Crystal record: Mg3Ge2O7 (Cmc21)

Mg3Ge2O7 was modelled from Mg3Ti2O7 (Cmc21) by replacing Ti by Ge.

We optimised the atoms and lattice with plane-wave PBEsol in VASP, keeping the symmetry. For comparison we relaxed it with the machine-learned potential MACE-MPA-0.

Computing times, on virtual CPUs of a shared server
Method | k-points | One run
PBEsol (VASP) | 5×5×4 | 3.5 min on 4 CPUs
MACE-MPA-0 | n/a | under 1 s on 1 CPU
One run is the wall time to compute the 24-atom cell from scratch, at fixed geometry with those k-points, plus any analysis of its bands, orbitals and charges, which differs between methods.

In PBEsol, the valence edge lies off the points of symmetry and was only roughly located, which at times puts the hole mass 10% or more off.

Property | PBEsol | MACE-MPA-0
Band gap (eV) | 3.15 | n/a
Formation energy (eV/atom) | −2.293 | −2.296
Volume per atom (Å³) | 9.56 | 9.87
Bulk modulus (GPa) | n/a | 166
Harmonic-mean electron mass (m_e) | 0.372 | n/a
Harmonic-mean hole mass (m_e) | 3.92 | n/a

In PBEsol the gap is indirect; the valence edge is mainly O p; the conduction edge is mainly Ge s, O s and O p.

At 0 K, MACE-MPA-0 finds no imaginary vibration in a supercell of 48 atoms.

data_Mg3Ge2O7
_symmetry_space_group_name_H-M 'Cmc21'
_symmetry_Int_Tables_number 36
_cell_length_a 17.51
_cell_length_b 5.031
_cell_length_c 5.21
_cell_angle_alpha 90
_cell_angle_beta 90
_cell_angle_gamma 90
loop_
_atom_site_label
_atom_site_fract_x
_atom_site_fract_y
_atom_site_fract_z
O1 0.2032 0.1355 0.2006
O2 0.369 0.0592 0.0509
O3 0.0766 0.0672 0.9379
O4 0 0.3721 0.3063
Mg1 0 0.2381 0.6907
Mg2 0.3052 0.2579 0.3208
Ge1 0.1035 0.2487 0.2514

Ge has 6 O at 1.86 to 1.94 Å.